Computed properties of KTlInF7 (Amm2)

This crystal was derived from KTl2F7 (Cmmm) by replacing 50% of the Tl by In in an ordered pattern.

Structure relaxed by HSE06 in the program VASP. Also run on that structure: MS2 (GPAW). Relaxed separately: r2SCAN (VASP) and the machine-learned potential PET-MAD-S 1.6.

Computing times, on virtual CPUs of a shared Intel Xeon server
Method | k-points | One run
HSE06 (VASP) | 3×3×4 | not given
r2SCAN (VASP) | 5×5×6 | not given
MS2 (GPAW) | 5×5×6 | 3.9 min on 6 CPUs
PBE0 (VASP) | 3×3×3 | not given
PET-MAD-S 1.6 | n/a | under 1 s on 1 CPU
One run is the wall time to compute the 10-atom cell from scratch, at fixed geometry with those k-points, plus any analysis of its bands, orbitals and charges, which differs between methods. Semilocal runs correct the energies, forces and stresses of HSE06 (VASP) for a coarse k-mesh, and a single run's time leaves them out.

A machine-learned potential finds that this structure, once disturbed, distorts and gains at least 8 meV per atom. Spin-orbit coupling is left out of the properties listed below, though the crystal holds Tl. The HSE06 k-mesh is coarse, which can put its gap about 0.05 eV off.

data_KTlInF7
_symmetry_space_group_name_H-M 'Amm2'
_symmetry_Int_Tables_number 38
_cell_length_a 4.234
_cell_length_b 6.806
_cell_length_c 11.079
_cell_angle_alpha 90
_cell_angle_beta 90
_cell_angle_gamma 90
loop_
_atom_site_label
_atom_site_fract_x
_atom_site_fract_y
_atom_site_fract_z
F1 0.5 0 0.5042
F2 0 0 0.7044
F3 0 0 0.2819
F4 0.5 0.3162 0.3569
F5 0.5 0.1952 0.1432
K1 0 0 0.0057
In1 0.5 0 0.6952
Tl1 0.5 0 0.3084

Tl has 7 F at 2.14 to 2.26 Å; In has 7 F at 2.12 to 2.18 Å.

Property | HSE06 | r2SCAN | PET-MAD-S 1.6 | MS2
Band gap (eV) | 4.65 | 3.29 | n/a | 3.07
Formation energy (eV/atom) | −2.423 | −2.573 | −2.591 | n/a
Volume per atom (Å³) | 15.97 | 15.77 | 15.68 | n/a
Harmonic-mean electron mass (m_e) | n/a | 0.503 | n/a | n/a

At 0 K, local-orbital PBEsol in the program SIESTA finds it unstable, with imaginary vibration at the zone centre (down to 89i cm⁻¹).